Relaxed structures: Co2NiCuAl4

In Co2NiCuAl4, every Co atom was replaced by Mo, Rh or Ir. Each began in the structure of Co2NiCuAl4, and the atoms and the lattice relaxed within its symmetry.

Co2NiCuAl4 (Amm2), relaxed in PBEsol:
{"group": "Amm2", "cell": {"a": 4.075, "b": 5.632, "c": 8.2}, "sites": [["Al", "4d", 0, 0.2499, 0.7517], ["Al", "4e", 0.5, 0.2459, 0.4983], ["Co", "2a", 0, 0, 0.4984], ["Co", "2b", 0.5, 0, 0.2523], ["Cu", "2a", 0, 0, 0.0072], ["Ni", "2b", 0.5, 0, 0.742]]}

Co2NiCuAl4 (Amm2), relaxed in r2SCAN+rVV10:
{"group": "Amm2", "cell": {"a": 4.072, "b": 5.61, "c": 8.194}, "sites": [["Al", "4d", 0, 0.2497, 0.7517], ["Al", "4e", 0.5, 0.2465, 0.4983], ["Co", "2a", 0, 0, 0.4981], ["Co", "2b", 0.5, 0, 0.253], ["Cu", "2a", 0, 0, 0.0076], ["Ni", "2b", 0.5, 0, 0.7412]]}

Co2NiCuAl4 (Amm2), relaxed in HSE06:
{"group": "Amm2", "cell": {"a": 4.102, "b": 5.541, "c": 8.27}, "sites": [["Al", "4d", 0, 0.2497, 0.7521], ["Al", "4e", 0.5, 0.2453, 0.498], ["Co", "2a", 0, 0, 0.4964], ["Co", "2b", 0.5, 0, 0.2544], ["Cu", "2a", 0, 0, 0.0103], ["Ni", "2b", 0.5, 0, 0.7387]]}

Mo2NiCuAl4 (Amm2), relaxed in PBEsol:
{"group": "Amm2", "cell": {"a": 4.345, "b": 5.63, "c": 8.897}, "sites": [["Al", "4d", 0, 0.2393, 0.7755], ["Al", "4e", 0.5, 0.2413, 0.9739], ["Cu", "2a", 0, 0, 0.0336], ["Mo", "2a", 0, 0, 0.5194], ["Mo", "2b", 0.5, 0, 0.2308], ["Ni", "2b", 0.5, 0, 0.7174]]}

Mo2NiCuAl4 (Amm2), relaxed in r2SCAN+rVV10:
{"group": "Amm2", "cell": {"a": 4.358, "b": 5.608, "c": 8.915}, "sites": [["Al", "4d", 0, 0.2405, 0.7766], ["Al", "4e", 0.5, 0.2425, 0.9724], ["Cu", "2a", 0, 0, 0.032], ["Mo", "2a", 0, 0, 0.5212], ["Mo", "2b", 0.5, 0, 0.2287], ["Ni", "2b", 0.5, 0, 0.72]]}

Mo2NiCuAl4 (Amm2), relaxed in HSE06:
{"group": "Amm2", "cell": {"a": 4.41, "b": 5.588, "c": 8.9}, "sites": [["Al", "4d", 0, 0.2433, 0.7759], ["Al", "4e", 0.5, 0.2473, 0.9728], ["Cu", "2a", 0, 0, 0.0307], ["Mo", "2a", 0, 0, 0.5215], ["Mo", "2b", 0.5, 0, 0.2267], ["Ni", "2b", 0.5, 0, 0.7235]]}

Rh2NiCuAl4 (Amm2), relaxed in PBEsol:
{"group": "Amm2", "cell": {"a": 4.202, "b": 5.731, "c": 8.496}, "sites": [["Al", "4d", 0, 0.2386, 0.7564], ["Al", "4e", 0.5, 0.2445, 0.9936], ["Cu", "2a", 0, 0, 0.0186], ["Ni", "2b", 0.5, 0, 0.7333], ["Rh", "2a", 0, 0, 0.4996], ["Rh", "2b", 0.5, 0, 0.2485]]}

Rh2NiCuAl4 (Amm2), relaxed in r2SCAN+rVV10:
{"group": "Amm2", "cell": {"a": 4.2, "b": 5.726, "c": 8.487}, "sites": [["Al", "4d", 0, 0.2389, 0.7561], ["Al", "4e", 0.5, 0.2446, 0.9937], ["Cu", "2a", 0, 0, 0.0174], ["Ni", "2b", 0.5, 0, 0.7343], ["Rh", "2a", 0, 0, 0.4999], ["Rh", "2b", 0.5, 0, 0.2485]]}

Rh2NiCuAl4 (Amm2), relaxed in HSE06:
{"group": "Amm2", "cell": {"a": 4.214, "b": 5.722, "c": 8.521}, "sites": [["Al", "4d", 0, 0.2397, 0.7551], ["Al", "4e", 0.5, 0.2469, 0.9951], ["Cu", "2a", 0, 0, 0.0183], ["Ni", "2b", 0.5, 0, 0.7333], ["Rh", "2a", 0, 0, 0.4984], ["Rh", "2b", 0.5, 0, 0.2496]]}

Ir2NiCuAl4 (Amm2), relaxed in PBEsol:
{"group": "Amm2", "cell": {"a": 4.218, "b": 5.751, "c": 8.517}, "sites": [["Al", "4d", 0, 0.2377, 0.7555], ["Al", "4e", 0.5, 0.2428, 0.9945], ["Cu", "2a", 0, 0, 0.0195], ["Ir", "2a", 0, 0, 0.4995], ["Ir", "2b", 0.5, 0, 0.2486], ["Ni", "2b", 0.5, 0, 0.7323]]}

Ir2NiCuAl4 (Amm2), relaxed in r2SCAN+rVV10:
{"group": "Amm2", "cell": {"a": 4.215, "b": 5.741, "c": 8.508}, "sites": [["Al", "4d", 0, 0.2382, 0.7553], ["Al", "4e", 0.5, 0.243, 0.9947], ["Cu", "2a", 0, 0, 0.0183], ["Ir", "2a", 0, 0, 0.4999], ["Ir", "2b", 0.5, 0, 0.2487], ["Ni", "2b", 0.5, 0, 0.7332]]}

Ir2NiCuAl4 (Amm2), relaxed in HSE06:
{"group": "Amm2", "cell": {"a": 4.238, "b": 5.735, "c": 8.533}, "sites": [["Al", "4d", 0, 0.2401, 0.7531], ["Al", "4e", 0.5, 0.2458, 0.9972], ["Cu", "2a", 0, 0, 0.0174], ["Ir", "2a", 0, 0, 0.4981], ["Ir", "2b", 0.5, 0, 0.2503], ["Ni", "2b", 0.5, 0, 0.7337]]}

Rh2NiCuAl4 (Amm2), held on the lattice of Co2NiCuAl4, relaxed in r2SCAN:
{"group": "Amm2", "cell": {"a": 4.08, "b": 5.623, "c": 8.212}, "sites": [["Al", "4d", 0, 0.2379, 0.7558], ["Al", "4e", 0.5, 0.2428, 0.994], ["Cu", "2a", 0, 0, 0.0159], ["Ni", "2b", 0.5, 0, 0.7359], ["Rh", "2a", 0, 0, 0.4999], ["Rh", "2b", 0.5, 0, 0.2487]]}

Rh2NiCuAl4 (Amm2), held on the lattice of Co2NiCuAl4, relaxed in PBEsol:
{"group": "Amm2", "cell": {"a": 4.075, "b": 5.632, "c": 8.2}, "sites": [["Al", "4d", 0, 0.2373, 0.7561], ["Al", "4e", 0.5, 0.2424, 0.9937], ["Cu", "2a", 0, 0, 0.0171], ["Ni", "2b", 0.5, 0, 0.7349], ["Rh", "2a", 0, 0, 0.4996], ["Rh", "2b", 0.5, 0, 0.2487]]}

Rh2NiCuAl4 (Amm2), held on the lattice of Co2NiCuAl4, relaxed in r2SCAN+rVV10:
{"group": "Amm2", "cell": {"a": 4.072, "b": 5.61, "c": 8.195}, "sites": [["Al", "4d", 0, 0.2377, 0.7559], ["Al", "4e", 0.5, 0.2425, 0.9939], ["Cu", "2a", 0, 0, 0.0161], ["Ni", "2b", 0.5, 0, 0.7357], ["Rh", "2a", 0, 0, 0.4999], ["Rh", "2b", 0.5, 0, 0.2487]]}

Rh2NiCuAl4 (Amm2), held on the lattice of Co2NiCuAl4, relaxed in HSE06:
{"group": "Amm2", "cell": {"a": 4.103, "b": 5.538, "c": 8.273}, "sites": [["Al", "4d", 0, 0.2382, 0.7559], ["Al", "4e", 0.5, 0.244, 0.994], ["Cu", "2a", 0, 0, 0.0182], ["Ni", "2b", 0.5, 0, 0.7337], ["Rh", "2a", 0, 0, 0.499], ["Rh", "2b", 0.5, 0, 0.2492]]}
